Relaxed structures: InGa3PAs3

In InGa3PAs3, one As atom in 12 (next to 2 Ga and 2 In) was replaced by Si, Se or Sb. All runs used one cell of 32 atoms, in which the atoms and the lattice relaxed.

Si substituting for As (next to 2 Ga and 2 In) in InGa3PAs3 (P1), 1 in 12, relaxed in r2SCAN:
32
Lattice="-6.7632 -6.0323 -0.0023 -5.5379 2.0129 -6.9326 1.1888 -8.0004 -6.8844" pbc="T T T"
In -11.028 -11.929 -13.806
Ga -8.023 -10.013 -12.104
As -5.615 -6.007 -11.581
Ga -4.972 -3.986 -10.37
Ga -4.985 -8.01 -10.35
As -9.285 -6.012 -9.955
As -9.314 -10.033 -9.948
As -2.564 -7.995 -9.926
Ga -8.687 -8.032 -8.634
Ga -1.881 -5.999 -8.607
Ga -8.68 -4.002 -8.634
Si -6.284 -12.039 -8.331
As -6.257 -8.056 -8.294
As -6.245 -4.009 -8.317
In -5.462 -10.102 -6.89
In -5.477 -6.02 -6.881
In -5.462 -1.978 -6.908
P -2.972 -6.008 -6.452
P -9.707 -4.023 -6.462
P -2.953 -1.995 -6.459
P -2.957 -10.013 -6.433
Ga -2.473 -8.007 -5.186
Ga -9.23 -6.026 -5.198
Ga -2.47 -4.009 -5.201
As -6.833 -10.027 -4.675
As -6.829 -6.008 -4.671
As -6.813 -2.011 -4.699
Ga -6.174 -8.01 -3.453
Ga -6.181 -3.988 -3.409
As -3.739 -4.011 -3.043
Ga -3.123 -2.005 -1.726
As -0.689 -1.977 -1.403

Si substituting for As (next to 2 Ga and 2 In) in InGa3PAs3 (P1), 1 in 12, relaxed in PBEsol:
32
Lattice="-6.7398 -6.021 -0.0001 -5.5168 2.0095 -6.9105 1.1891 -7.9878 -6.8666" pbc="T T T"
Ga -7.993 -9.996 -12.071
As -5.587 -5.997 -11.551
Ga -4.964 -7.997 -10.32
Ga -4.951 -3.978 -10.343
As -9.274 -10.017 -9.917
As -2.546 -7.981 -9.897
As -9.246 -6.001 -9.924
Ga -8.655 -8.018 -8.606
Ga -1.874 -5.989 -8.579
Ga -8.65 -3.995 -8.604
Si -6.256 -12.018 -8.301
As -6.228 -8.043 -8.264
As -6.218 -4.003 -8.289
In -5.465 -13.919 -6.857
In -5.44 -10.088 -6.872
In -5.455 -6.011 -6.861
In -5.438 -1.976 -6.888
P -2.945 -9.997 -6.414
P -2.959 -5.998 -6.433
P -9.672 -4.016 -6.439
P -2.94 -1.992 -6.439
Ga -2.464 -7.993 -5.175
Ga -9.2 -6.016 -5.182
Ga -2.462 -4.002 -5.188
As -6.804 -10.006 -4.663
As -6.802 -5.993 -4.656
As -6.786 -2.009 -4.685
Ga -6.152 -7.994 -3.442
Ga -6.159 -3.981 -3.396
As -3.723 -4.004 -3.034
Ga -3.114 -2.002 -1.717
As -0.683 -1.974 -1.393

Se substituting for As (next to 2 Ga and 2 In) in InGa3PAs3 (P1), 1 in 12, relaxed in r2SCAN:
32
Lattice="-6.7522 -6.0706 -0.0231 -5.563 2.04 -6.9494 1.218 -8.1097 -6.9203" pbc="T T T"
Ga -8.01 -10.133 -12.168
As -5.619 -6.056 -11.624
Ga -4.957 -8.087 -10.41
Ga -4.968 -4.04 -10.399
As -9.286 -10.107 -10
As -2.525 -8.113 -9.981
As -9.286 -6.072 -10.002
Ga -8.685 -8.089 -8.669
Ga -2.034 -6.075 -8.67
Ga -8.675 -4.049 -8.69
As -6.241 -8.097 -8.356
Se -6.235 -12.147 -8.348
As -6.242 -4.036 -8.345
In -5.43 -10.051 -6.883
In -5.47 -6.064 -6.936
In -12.201 -4.092 -6.916
In -5.475 -2.004 -6.937
P -2.926 -10.151 -6.473
P -2.954 -6.082 -6.465
P -9.697 -4.034 -6.51
P -2.963 -2.017 -6.477
Ga -9.222 -6.064 -5.259
Ga -2.461 -8.115 -5.227
Ga -2.473 -4.041 -5.235
As -6.821 -10.133 -4.696
As -6.817 -6.077 -4.699
As -6.823 -2.005 -4.7
Ga -6.121 -4.041 -3.559
Ga -6.15 -8.102 -3.488
As -3.722 -4.051 -3.041
Ga -3.132 -2.02 -1.732
As -0.692 -2.016 -1.416

Se substituting for As (next to 2 Ga and 2 In) in InGa3PAs3 (P1), 1 in 12, relaxed in PBEsol:
32
Lattice="-6.7379 -6.0575 -0.0239 -5.5493 2.0325 -6.9294 1.2134 -8.0911 -6.9024" pbc="T T T"
Ga -7.995 -10.112 -12.138
As -5.609 -6.043 -11.594
Ga -4.943 -8.068 -10.383
Ga -4.954 -4.034 -10.37
As -9.263 -10.085 -9.975
As -2.517 -8.098 -9.957
As -9.264 -6.062 -9.976
Ga -8.657 -4.045 -8.665
Ga -8.668 -8.074 -8.643
Ga -2.027 -6.064 -8.644
Se -6.225 -12.119 -8.325
As -6.228 -8.077 -8.333
As -6.228 -4.028 -8.318
In -5.42 -10.031 -6.867
In -5.453 -6.052 -6.914
In -12.173 -4.084 -6.899
In -5.46 -2 -6.915
P -2.924 -10.128 -6.456
P -9.677 -4.027 -6.493
P -2.959 -2.014 -6.458
P -2.948 -6.069 -6.445
Ga -2.46 -8.098 -5.216
Ga -9.205 -6.053 -5.249
Ga -2.472 -4.033 -5.223
As -6.809 -10.112 -4.685
As -6.804 -6.065 -4.689
As -6.809 -1.999 -4.687
Ga -6.135 -8.087 -3.482
Ga -6.109 -4.033 -3.547
As -3.712 -4.044 -3.033
Ga -3.128 -2.017 -1.725
As -0.691 -2.013 -1.412

Sb substituting for As (next to 2 Ga and 2 In) in InGa3PAs3 (P1), 1 in 12, relaxed in r2SCAN:
32
Lattice="-6.7641 -6.084 -0.0069 -5.5401 2.0265 -6.9476 1.2236 -8.1129 -6.9436" pbc="T T T"
Ga -7.997 -10.153 -12.176
As -5.589 -6.095 -11.603
Ga -4.974 -8.144 -10.414
Ga -4.963 -4.041 -10.425
As -9.303 -10.127 -10.012
As -2.544 -8.128 -10.007
As -9.27 -6.088 -10
Ga -8.667 -8.116 -8.671
Ga -2.03 -6.087 -8.684
Ga -8.665 -4.061 -8.681
As -6.233 -8.108 -8.355
As -6.231 -4.054 -8.364
Sb -6.224 -12.167 -8.346
In -5.486 -6.082 -6.954
In -5.461 -2.032 -6.963
In -5.416 -10.046 -6.857
In -5.427 1.933 -6.85
P -2.905 -10.127 -6.473
P -2.978 -6.082 -6.477
P -9.677 -4.076 -6.483
P -2.945 -2.026 -6.491
Ga -2.438 -8.104 -5.225
Ga -9.206 -6.093 -5.226
Ga -2.441 -4.05 -5.244
As -6.817 -10.114 -4.68
As -6.804 -6.105 -4.721
As -6.812 -2.026 -4.742
Ga -6.105 -4.059 -3.583
Ga -6.168 -8.1 -3.456
As -3.701 -4.054 -3.071
Ga -3.125 -2.023 -1.727
As -0.688 -2.033 -1.405

Sb substituting for As (next to 2 Ga and 2 In) in InGa3PAs3 (P1), 1 in 12, relaxed in PBEsol:
32
Lattice="-6.7553 -6.0642 -0.0084 -5.5331 2.0186 -6.9406 1.221 -8.0872 -6.9375" pbc="T T T"
Ga -7.993 -10.123 -12.167
As -5.585 -6.076 -11.595
Ga -4.964 -8.121 -10.405
Ga -4.953 -4.029 -10.414
As -9.289 -10.095 -10.005
As -2.54 -8.103 -10
As -9.253 -6.071 -9.993
Ga -8.661 -8.092 -8.66
Ga -2.037 -6.069 -8.673
Ga -8.658 -4.05 -8.67
As -6.224 -4.041 -8.357
Sb -6.221 -12.128 -8.345
As -6.226 -8.088 -8.349
In -5.449 -2.024 -6.953
In -5.476 -6.065 -6.945
In -5.401 -10.017 -6.846
In -5.414 1.927 -6.836
P -2.9 -10.096 -6.468
P -2.977 -6.063 -6.471
P -9.665 -4.064 -6.478
P -2.944 -2.018 -6.484
Ga -2.44 -8.078 -5.224
Ga -9.2 -6.075 -5.223
Ga -2.444 -4.037 -5.244
As -6.811 -10.08 -4.681
As -6.798 -6.086 -4.721
As -6.805 -2.021 -4.743
Ga -6.09 -4.047 -3.582
Ga -6.153 -8.074 -3.453
As -3.691 -4.041 -3.07
Ga -3.126 -2.017 -1.723
As -0.689 -2.02 -1.406
